Relaxed structures: SrCaNb2O6

Films of SrCaNb2O6 with (100) faces were cut to different thicknesses. Each has the bulk's composition, and bare surfaces. The in-plane lattice was held at the bulk's, and all atoms relaxed.

SrCaNb2O6 (I-42m), relaxed in r2SCAN:
{"group": "I-42m", "cell": {"a": 5.613, "c": 8.085}, "sites": [["Ca", "2b", 0, 0, 0.5], ["Nb", "4d", 0, 0.5, 0.25], ["O", "4c", 0, 0.5, 0], ["O", "8i", 0.1993, 0.1993, 0.7431], ["Sr", "2a", 0, 0, 0]]}

SrCaNb2O6 (I-42m), relaxed in r2SCAN+rVV10:
{"group": "I-42m", "cell": {"a": 5.594, "c": 8.076}, "sites": [["Ca", "2b", 0, 0, 0.5], ["Nb", "4d", 0, 0.5, 0.25], ["O", "4c", 0, 0.5, 0], ["O", "8i", 0.1979, 0.1979, 0.7429], ["Sr", "2a", 0, 0, 0]]}

The (100) surface of SrCaNb2O6 (I-42m), 5.6 Å film, relaxed in r2SCAN:
20
Lattice="5.6132 0 0 0 8.0857 0 0 0 18.0105" pbc="T T F"
O 1.704 1.893 6.646
O 3.909 6.193 6.646
Sr 2.807 4.043 7.409
Ca 2.807 0 7.491
O 0 4.043 7.65
Nb 0.181 2.005 7.719
Nb 5.432 6.081 7.719
O 0 0 7.766
O 3.852 1.955 8.556
O 1.761 6.131 8.556
O 1.045 2.088 9.455
O 4.568 5.998 9.455
O 2.807 4.043 10.245
Nb 2.987 2.038 10.292
Nb 2.626 6.047 10.292
O 2.807 0 10.361
Ca 0 4.043 10.52
Sr 0 0 10.602
O 4.511 2.15 11.364
O 1.103 5.936 11.364

The (100) surface of SrCaNb2O6 (I-42m), 5.6 Å film, relaxed in PBEsol:
20
Lattice="5.5852 0 0 0 8.0505 0 0 0 18.0105" pbc="T T F"
O 1.743 1.887 6.666
O 3.842 6.164 6.666
Ca 2.793 0 7.524
Sr 2.793 4.025 7.482
O 0 4.025 7.623
O 0 0 7.732
Nb 0.193 1.999 7.709
Nb 5.392 6.052 7.709
O 3.866 1.946 8.584
O 1.719 6.105 8.584
O 1.074 2.079 9.427
O 4.512 5.971 9.427
Nb 2.986 2.026 10.301
O 2.793 4.025 10.279
Nb 2.599 6.024 10.301
O 2.793 0 10.388
Sr 0 0 10.529
Ca 0 4.025 10.486
O 4.536 2.139 11.345
O 1.049 5.912 11.345

The (100) surface of SrCaNb2O6 (I-42m), 5.6 Å film, relaxed in r2SCAN+rVV10:
20
Lattice="5.594 0 0 0 8.0757 0 0 0 18.0105" pbc="T T F"
O 1.695 1.891 6.646
O 3.899 6.185 6.646
Sr 2.797 4.038 7.408
Ca 2.797 0 7.493
Nb 0.176 2.002 7.719
O 0 4.038 7.659
Nb 5.418 6.073 7.719
O 0 0 7.777
O 3.83 1.952 8.553
O 1.764 6.123 8.553
O 1.033 2.086 9.457
O 4.561 5.99 9.457
O 2.797 4.038 10.233
Nb 2.973 2.036 10.292
Nb 2.621 6.04 10.292
O 2.797 0 10.351
Ca 0 4.038 10.517
Sr 0 0 10.602
O 4.492 2.147 11.364
O 1.102 5.929 11.364

The (100) surface of SrCaNb2O6 (I-42m), 8.4 Å film, relaxed in r2SCAN:
30
Lattice="5.6132 0 0 0 8.0857 0 0 0 20.8032" pbc="T T F"
O 1.772 1.888 6.693
O 3.841 6.198 6.693
O 0 4.043 7.539
Sr 2.807 4.043 7.539
Ca 2.807 0 7.642
Nb 0.16 2.011 7.649
Nb 5.453 6.075 7.649
O 0 0 7.69
O 3.954 1.989 8.69
O 1.66 6.096 8.69
O 1.066 2.127 9.358
O 4.547 5.958 9.358
Sr 0 0 10.402
O 2.807 0 10.402
Nb 2.807 2.041 10.402
Ca 0 4.043 10.402
O 2.807 4.043 10.402
Nb 2.807 6.045 10.402
O 4.547 2.127 11.446
O 1.066 5.958 11.446
O 1.66 1.989 12.113
O 3.954 6.096 12.113
O 0 0 13.113
Ca 2.807 0 13.161
Nb 5.453 2.011 13.154
Nb 0.16 6.075 13.154
O 0 4.043 13.264
Sr 2.807 4.043 13.264
O 3.841 1.888 14.11
O 1.772 6.198 14.11

The (100) surface of SrCaNb2O6 (I-42m), 8.4 Å film, relaxed in PBEsol:
30
Lattice="5.5852 0 0 0 8.0505 0 0 0 20.8032" pbc="T T F"
O 1.781 1.88 6.716
O 3.804 6.171 6.716
O 0 4.025 7.535
Sr 2.793 4.025 7.573
O 0 0 7.694
Ca 2.793 0 7.658
Nb 0.16 2.004 7.66
Nb 5.425 6.046 7.66
O 3.943 1.986 8.703
O 1.643 6.065 8.703
O 1.058 2.118 9.362
O 4.527 5.932 9.362
Sr 0 0 10.402
O 2.793 0 10.402
Nb 2.793 2.03 10.402
Ca 0 4.025 10.402
O 2.793 4.025 10.402
Nb 2.793 6.02 10.402
O 4.527 2.118 11.441
O 1.058 5.932 11.441
O 1.643 1.986 12.1
O 3.943 6.065 12.1
O 0 0 13.109
Ca 2.793 0 13.145
Nb 5.425 2.004 13.143
Nb 0.16 6.046 13.143
Sr 2.793 4.025 13.23
O 0 4.025 13.268
O 3.804 1.88 14.087
O 1.781 6.171 14.087

The (100) surface of SrCaNb2O6 (I-42m), 8.4 Å film, relaxed in r2SCAN+rVV10:
30
Lattice="5.594 0 0 0 8.0757 0 0 0 20.8032" pbc="T T F"
O 1.771 1.886 6.7
O 3.823 6.189 6.7
O 0 4.038 7.547
Ca 2.797 0 7.65
Nb 0.158 2.009 7.65
Sr 2.797 4.038 7.55
Nb 5.436 6.067 7.65
O 0 0 7.695
O 3.938 1.985 8.695
O 1.656 6.091 8.695
O 1.058 2.125 9.361
O 4.536 5.951 9.361
Sr 0 0 10.402
O 2.797 0 10.402
Nb 2.797 2.038 10.402
Ca 0 4.038 10.402
O 2.797 4.038 10.402
Nb 2.797 6.038 10.402
O 4.536 2.125 11.442
O 1.058 5.951 11.442
O 1.656 1.985 12.108
O 3.938 6.091 12.108
O 0 0 13.109
Ca 2.797 0 13.153
Nb 5.436 2.009 13.153
Nb 0.158 6.067 13.153
O 0 4.038 13.256
Sr 2.797 4.038 13.253
O 3.823 1.886 14.103
O 1.771 6.189 14.103

The (100) surface of SrCaNb2O6 (I-42m), 11.2 Å film, relaxed in r2SCAN:
40
Lattice="5.6132 0 0 0 8.0857 0 0 0 23.5959" pbc="T T F"
O 1.782 1.876 6.679
O 3.832 6.21 6.679
O 0 4.043 7.503
Sr 2.807 4.043 7.516
O 0 0 7.715
Ca 2.807 0 7.651
Nb 0.179 2.016 7.653
Nb 5.434 6.07 7.653
O 3.961 2.015 8.665
O 1.652 6.071 8.665
O 1.082 2.15 9.356
O 4.531 5.936 9.356
O 2.807 0 10.328
Sr 0 0 10.413
Nb 2.852 2.038 10.38
O 2.807 4.043 10.425
Nb 2.761 6.048 10.38
Ca 0 4.043 10.454
O 4.516 2.091 11.521
O 1.097 5.995 11.521
O 1.71 1.952 12.075
O 3.904 6.134 12.075
Ca 2.807 0 13.142
O 0 0 13.171
Nb 0.046 2.005 13.216
Sr 2.807 4.043 13.183
Nb 5.568 6.081 13.216
O 0 4.043 13.268
O 3.889 1.893 14.239
O 1.725 6.193 14.239
O 1.154 2.028 14.931
O 4.459 6.058 14.931
Nb 2.985 2.027 15.942
Ca 0 4.043 15.945
O 2.807 4.043 15.881
Nb 2.628 6.059 15.942
Sr 0 0 16.08
O 2.807 0 16.093
O 4.588 2.167 16.917
O 1.025 5.919 16.917

The (100) surface of SrCaNb2O6 (I-42m), 11.2 Å film, relaxed in PBEsol:
40
Lattice="5.5852 0 0 0 8.0505 0 0 0 23.5959" pbc="T T F"
O 1.792 1.869 6.706
O 3.793 6.182 6.706
O 0 4.025 7.504
Sr 2.793 4.025 7.557
O 0 0 7.721
Ca 2.793 0 7.671
Nb 0.181 2.01 7.67
Nb 5.404 6.041 7.67
O 3.952 2.009 8.685
O 1.633 6.042 8.685
O 1.077 2.14 9.368
O 4.508 5.91 9.368
O 2.793 0 10.336
Sr 0 0 10.413
Nb 2.843 2.028 10.387
O 2.793 4.025 10.431
Nb 2.743 6.022 10.387
Ca 0 4.025 10.469
O 4.5 2.081 11.521
O 1.085 5.969 11.521
O 1.707 1.944 12.075
O 3.878 6.106 12.075
Ca 2.793 0 13.127
O 0 0 13.165
Nb 0.05 1.997 13.209
Sr 2.793 4.025 13.183
Nb 5.535 6.053 13.209
O 0 4.025 13.26
O 3.87 1.885 14.228
O 1.715 6.165 14.228
O 1.159 2.017 14.911
O 4.426 6.034 14.911
Nb 2.973 2.016 15.926
Ca 0 4.025 15.925
O 2.793 4.025 15.875
Nb 2.612 6.035 15.926
Sr 0 0 16.039
O 2.793 0 16.092
O 4.585 2.156 16.889
O 1 5.894 16.889

The (100) surface of SrCaNb2O6 (I-42m), 11.2 Å film, relaxed in r2SCAN+rVV10:
40
Lattice="5.594 0 0 0 8.0757 0 0 0 23.5959" pbc="T T F"
O 1.781 1.874 6.693
O 3.813 6.202 6.693
O 0 4.038 7.516
Sr 2.797 4.038 7.53
O 0 0 7.724
Ca 2.797 0 7.664
Nb 0.175 2.013 7.658
Nb 5.419 6.062 7.658
O 3.945 2.011 8.674
O 1.649 6.065 8.674
O 1.071 2.147 9.366
O 4.523 5.929 9.366
O 2.797 0 10.33
Sr 0 0 10.417
Nb 2.841 2.035 10.383
O 2.797 4.038 10.426
Nb 2.753 6.041 10.383
Ca 0 4.038 10.454
O 4.502 2.089 11.52
O 1.092 5.987 11.52
O 1.705 1.949 12.076
O 3.889 6.126 12.076
Ca 2.797 0 13.142
O 0 0 13.17
Nb 0.044 2.003 13.213
Sr 2.797 4.038 13.178
Nb 5.55 6.073 13.213
O 0 4.038 13.266
O 3.868 1.891 14.23
O 1.726 6.185 14.23
O 1.148 2.027 14.922
O 4.446 6.049 14.922
Nb 2.972 2.025 15.938
Ca 0 4.038 15.932
O 2.797 4.038 15.872
Nb 2.622 6.051 15.938
Sr 0 0 16.066
O 2.797 0 16.08
O 4.578 2.164 16.903
O 1.016 5.912 16.903
